Relaxed structures: PdAu4

Superlattices of PdAu4 and PdAg4 were built with (010) interfaces. Each has n planes of Au and then n of Ag, and n was varied. Each stands free: its atoms and lattice relaxed, so the two kinds of layer share one in-plane lattice. The two pure crystals are given unstrained, in the same structure.

PdAg2Au2 (Pmmm), 1 + 1 superlattice, relaxed in PBEsol:
{"group": "Pmmm", "cell": {"a": 2.853, "b": 4.043, "c": 14.114}, "sites": [["Ag", "2q", 0, 0, 0.1994], ["Ag", "2q", 0, 0, 0.4022], ["Au", "2t", 0.5, 0.5, 0.0986], ["Au", "2t", 0.5, 0.5, 0.3021], ["Pd", "1a", 0, 0, 0], ["Pd", "1h", 0.5, 0.5, 0.5]]}

PdAg2Au2 (Pmmn), 2 + 2 superlattice, relaxed in PBEsol:
{"group": "Pmmn", "origin": 2, "cell": {"a": 2.862, "b": 14.14, "c": 8.049}, "sites": [["Ag", "4e", 0.25, 0.0506, 0.3757], ["Ag", "4e", 0.25, 0.6521, 0.3766], ["Au", "4e", 0.25, 0.052, 0.873], ["Au", "4e", 0.25, 0.6516, 0.8737], ["Pd", "2a", 0.25, 0.25, 0.3743], ["Pd", "2a", 0.25, 0.25, 0.8748]]}

PdAg4 (Immm), relaxed in PBEsol:
{"group": "Immm", "cell": {"a": 2.844, "b": 4.004, "c": 14.191}, "sites": [["Ag", "4i", 0, 0, 0.1987], ["Ag", "4i", 0, 0, 0.4019], ["Pd", "2a", 0, 0, 0]]}
